Relaxed structures: Au3In4Sn2

In Au3In4Sn2, one Sn atom in 8 was replaced by Al or Zn. All runs used one cell of 36 atoms, in which the atoms and the lattice relaxed.

Au3In4Sn2 (P-3m1), relaxed in r2SCAN:
{"group": "P-3m1", "cell": {"a": 4.715, "c": 11.321}, "sites": [["Au", "1b", 0, 0, 0.5], ["Au", "2d", "1/3", "2/3", 0.8299], ["In", "2d", "1/3", "2/3", 0.0819], ["In", "2d", "1/3", "2/3", 0.5771], ["Sn", "2c", 0, 0, 0.2485]]}

Au3In4Sn2 (P-3m1), relaxed in PBEsol:
{"group": "P-3m1", "cell": {"a": 4.69, "c": 11.256}, "sites": [["Au", "1b", 0, 0, 0.5], ["Au", "2d", "1/3", "2/3", 0.8301], ["In", "2d", "1/3", "2/3", 0.0821], ["In", "2d", "1/3", "2/3", 0.5774], ["Sn", "2c", 0, 0, 0.2484]]}

Au3In4Sn2 (P-3m1), relaxed in HSE06:
{"group": "P-3m1", "cell": {"a": 4.723, "c": 11.338}, "sites": [["Au", "1b", 0, 0, 0.5], ["Au", "2d", "1/3", "2/3", 0.8298], ["In", "2d", "1/3", "2/3", 0.0821], ["In", "2d", "1/3", "2/3", 0.5772], ["Sn", "2c", 0, 0, 0.2485]]}

Au3In4Sn2 (P-3m1), relaxed in HSEsol:
{"group": "P-3m1", "cell": {"a": 4.664, "c": 11.191}, "sites": [["Au", "1b", 0, 0, 0.5], ["Au", "2d", "1/3", "2/3", 0.1702], ["In", "2d", "1/3", "2/3", 0.4232], ["In", "2d", "1/3", "2/3", 0.9183], ["Sn", "2c", 0, 0, 0.2485]]}

Al substituting for Sn in Au3In4Sn2 (P-3m1), 1 in 8, relaxed in r2SCAN:
{"group": "P3m1", "cell": {"a": 9.401, "c": 11.243}, "sites": [["Al", "1a", 0, 0, 0.7508], ["Au", "1a", 0, 0, 0.5131], ["Au", "1b", "1/3", "2/3", 0.1664], ["Au", "1c", "2/3", "1/3", 0.8311], ["Au", "3d", 0.001, 0.5005, 0.5008], ["Au", "3d", 0.1565, 0.3131, 0.826], ["Au", "3d", 0.3325, 0.1662, 0.1697], ["In", "1b", "1/3", "2/3", 0.4223], ["In", "1b", "1/3", "2/3", 0.9118], ["In", "1c", "2/3", "1/3", 0.082], ["In", "1c", "2/3", "1/3", 0.5783], ["In", "3d", 0.1655, 0.3311, 0.5785], ["In", "3d", 0.1663, 0.3326, 0.0801], ["In", "3d", 0.3303, 0.1651, 0.9167], ["In", "3d", 0.332, 0.166, 0.4238], ["Sn", "1a", 0, 0, 0.2533], ["Sn", "3d", 0.0005, 0.5003, 0.2478], ["Sn", "3d", 0.0027, 0.5013, 0.7536]]}

Al substituting for Sn in Au3In4Sn2 (P-3m1), 1 in 8, relaxed in PBEsol:
{"group": "P3m1", "cell": {"a": 9.346, "c": 11.199}, "sites": [["Al", "1a", 0, 0, 0.751], ["Au", "1a", 0, 0, 0.5129], ["Au", "1b", "1/3", "2/3", 0.1664], ["Au", "1c", "2/3", "1/3", 0.8312], ["Au", "3d", 0.0008, 0.5004, 0.5006], ["Au", "3d", 0.1574, 0.3148, 0.8262], ["Au", "3d", 0.3324, 0.1662, 0.1697], ["In", "1b", "1/3", "2/3", 0.4217], ["In", "1b", "1/3", "2/3", 0.9124], ["In", "1c", "2/3", "1/3", 0.0821], ["In", "1c", "2/3", "1/3", 0.5787], ["In", "3d", 0.1657, 0.3314, 0.5786], ["In", "3d", 0.1663, 0.3327, 0.0801], ["In", "3d", 0.3305, 0.1652, 0.917], ["In", "3d", 0.3319, 0.166, 0.4234], ["Sn", "1a", 0, 0, 0.2534], ["Sn", "3d", 0.0005, 0.5002, 0.248], ["Sn", "3d", 0.0024, 0.5012, 0.7532]]}

Al substituting for Sn in Au3In4Sn2 (P-3m1), 1 in 8, relaxed in HSE06:
{"group": "P3m1", "cell": {"a": 9.417, "c": 11.265}, "sites": [["Al", "1a", 0, 0, 0.7507], ["Au", "1a", 0, 0, 0.5117], ["Au", "1b", "1/3", "2/3", 0.167], ["Au", "1c", "2/3", "1/3", 0.8308], ["Au", "3d", 0.001, 0.5005, 0.5008], ["Au", "3d", 0.1577, 0.3154, 0.8262], ["Au", "3d", 0.3329, 0.1665, 0.1698], ["In", "1b", "1/3", "2/3", 0.4224], ["In", "1b", "1/3", "2/3", 0.9124], ["In", "1c", "2/3", "1/3", 0.0817], ["In", "1c", "2/3", "1/3", 0.5785], ["In", "3d", 0.1654, 0.3308, 0.5788], ["In", "3d", 0.1662, 0.3325, 0.0805], ["In", "3d", 0.3298, 0.1649, 0.9164], ["In", "3d", 0.3321, 0.166, 0.4235], ["Sn", "1a", 0, 0, 0.2527], ["Sn", "3d", 0.0004, 0.5002, 0.2481], ["Sn", "3d", 0.0023, 0.5012, 0.7532]]}

Al substituting for Sn in Au3In4Sn2 (P-3m1), 1 in 8, relaxed in HSEsol:
{"group": "P3m1", "cell": {"a": 9.297, "c": 11.121}, "sites": [["Al", "1a", 0, 0, 0.7507], ["Au", "1a", 0, 0, 0.5105], ["Au", "1b", "1/3", "2/3", 0.1679], ["Au", "1c", "2/3", "1/3", 0.8307], ["Au", "3d", 0.0011, 0.5006, 0.5009], ["Au", "3d", 0.1586, 0.3173, 0.8267], ["Au", "3d", 0.3334, 0.1667, 0.1695], ["In", "1b", "1/3", "2/3", 0.4237], ["In", "1b", "1/3", "2/3", 0.9128], ["In", "1c", "2/3", "1/3", 0.0812], ["In", "1c", "2/3", "1/3", 0.5776], ["In", "3d", 0.1653, 0.3305, 0.5783], ["In", "3d", 0.1663, 0.3326, 0.0805], ["In", "3d", 0.3295, 0.1648, 0.9163], ["In", "3d", 0.3319, 0.166, 0.4239], ["Sn", "1a", 0, 0, 0.2518], ["Sn", "3d", 0.0002, 0.5001, 0.2482], ["Sn", "3d", 0.0021, 0.5011, 0.7534]]}

Zn substituting for Sn in Au3In4Sn2 (P-3m1), 1 in 8, relaxed in r2SCAN:
{"group": "P3m1", "cell": {"a": 9.384, "c": 11.27}, "sites": [["Au", "1a", 0, 0, 0.5051], ["Au", "1b", "1/3", "2/3", 0.1702], ["Au", "1c", "2/3", "1/3", 0.8302], ["Au", "3d", 0.0019, 0.5009, 0.5016], ["Au", "3d", 0.1619, 0.3239, 0.8286], ["Au", "3d", 0.3346, 0.1673, 0.1676], ["In", "1b", "1/3", "2/3", 0.4255], ["In", "1b", "1/3", "2/3", 0.916], ["In", "1c", "2/3", "1/3", 0.0783], ["In", "1c", "2/3", "1/3", 0.5774], ["In", "3d", 0.163, 0.3261, 0.5812], ["In", "3d", 0.1667, 0.3333, 0.081], ["In", "3d", 0.3244, 0.1622, 0.9144], ["In", "3d", 0.3326, 0.1663, 0.4221], ["Sn", "1a", 0, 0, 0.2494], ["Sn", "3d", 0.0013, 0.5007, 0.7529], ["Sn", "3d", 0.5003, 0.0005, 0.2494], ["Zn", "1a", 0, 0, 0.7514]]}

Zn substituting for Sn in Au3In4Sn2 (P-3m1), 1 in 8, relaxed in PBEsol:
{"group": "P3m1", "cell": {"a": 9.329, "c": 11.219}, "sites": [["Au", "1a", 0, 0, 0.5053], ["Au", "1b", "1/3", "2/3", 0.17], ["Au", "1c", "2/3", "1/3", 0.8305], ["Au", "3d", 0.0016, 0.5008, 0.5015], ["Au", "3d", 0.1622, 0.3244, 0.8284], ["Au", "3d", 0.3341, 0.1671, 0.1678], ["In", "1b", "1/3", "2/3", 0.4249], ["In", "1b", "1/3", "2/3", 0.9163], ["In", "1c", "2/3", "1/3", 0.0788], ["In", "1c", "2/3", "1/3", 0.5778], ["In", "3d", 0.1633, 0.3266, 0.581], ["In", "3d", 0.1667, 0.3334, 0.0808], ["In", "3d", 0.3247, 0.1624, 0.9148], ["In", "3d", 0.3327, 0.1664, 0.4218], ["Sn", "1a", 0, 0, 0.2502], ["Sn", "3d", 0.0012, 0.5006, 0.7527], ["Sn", "3d", 0.5002, 0.0005, 0.2495], ["Zn", "1a", 0, 0, 0.7512]]}

Zn substituting for Sn in Au3In4Sn2 (P-3m1), 1 in 8, relaxed in HSE06:
{"group": "P3m1", "cell": {"a": 9.399, "c": 11.3}, "sites": [["Au", "1a", 0, 0, 0.5031], ["Au", "1b", "1/3", "2/3", 0.1709], ["Au", "1c", "2/3", "1/3", 0.83], ["Au", "3d", 0.0017, 0.5009, 0.5016], ["Au", "3d", 0.1631, 0.3261, 0.8289], ["Au", "3d", 0.3348, 0.1674, 0.1677], ["In", "1b", "1/3", "2/3", 0.4259], ["In", "1b", "1/3", "2/3", 0.9168], ["In", "1c", "2/3", "1/3", 0.0782], ["In", "1c", "2/3", "1/3", 0.5776], ["In", "3d", 0.163, 0.3259, 0.5813], ["In", "3d", 0.1667, 0.3333, 0.0813], ["In", "3d", 0.3244, 0.1622, 0.9145], ["In", "3d", 0.3328, 0.1664, 0.4216], ["Sn", "1a", 0, 0, 0.2485], ["Sn", "3d", 0.0012, 0.5006, 0.7525], ["Sn", "3d", 0.5003, 0.0007, 0.2498], ["Zn", "1a", 0, 0, 0.7512]]}

Zn substituting for Sn in Au3In4Sn2 (P-3m1), 1 in 8, relaxed in HSEsol:
{"group": "P3m1", "cell": {"a": 9.289, "c": 11.131}, "sites": [["Au", "1a", 0, 0, 0.503], ["Au", "1b", "1/3", "2/3", 0.1711], ["Au", "1c", "2/3", "1/3", 0.8298], ["Au", "3d", 0.0017, 0.5008, 0.5015], ["Au", "3d", 0.1632, 0.3264, 0.8291], ["Au", "3d", 0.335, 0.1675, 0.1677], ["In", "1b", "1/3", "2/3", 0.4269], ["In", "1b", "1/3", "2/3", 0.9166], ["In", "1c", "2/3", "1/3", 0.0782], ["In", "1c", "2/3", "1/3", 0.5767], ["In", "3d", 0.163, 0.3259, 0.5807], ["In", "3d", 0.1666, 0.3333, 0.0814], ["In", "3d", 0.3242, 0.1621, 0.9139], ["In", "3d", 0.3326, 0.1663, 0.4227], ["Sn", "1a", 0, 0, 0.2481], ["Sn", "3d", 0.0013, 0.5007, 0.753], ["Sn", "3d", 0.5004, 0.0007, 0.2494], ["Zn", "1a", 0, 0, 0.7512]]}
